Relaxed structures: CoAg2Al2

In CoAg2Al2, the spins of the Co atoms were started parallel, alternating in sign from one plane of Co to the next, or absent. The atoms, the lattice and the sizes of the moments relaxed in each state.

CoAg2Al2 (R3m), spins alternating (0001) planes, relaxed in PBEsol (VASP):
{"group": "R3m", "cell": {"a": 2.811, "c": 32.305}, "sites": [["Ag", "3a", 0, 0, 0.004], ["Ag", "3a", 0, 0, 0.1974], ["Al", "3a", 0, 0, 0.6015], ["Al", "3a", 0, 0, 0.7926], ["Co", "3a", 0, 0, 0.4045]]}

CoAg2Al2 (started in R3m), spins alternating (11-20) planes, relaxed in PBEsol (VASP):
{"group": "Cm", "cell": {"a": 4.859, "b": 2.817, "c": 10.853, "beta": 98.68}, "sites": [["Ag", "2a", 0.0029, 0, 0.0126], ["Ag", "2a", 0.1984, 0, 0.5919], ["Al", "2a", 0.1012, 0.5, 0.8046], ["Al", "2a", 0.2932, 0.5, 0.3767], ["Co", "2a", 0.4043, 0, 0.2142]]}

CoAg2Al2 (R3m), no spin, relaxed in PBEsol (VASP) (doubtful):
{"group": "R3m", "cell": {"a": 2.81, "c": 32.213}, "sites": [["Ag", "3a", 0, 0, 0.8027], ["Ag", "3a", 0, 0, 0.9958], ["Al", "3a", 0, 0, 0.2078], ["Al", "3a", 0, 0, 0.3985], ["Co", "3a", 0, 0, 0.5952]]}
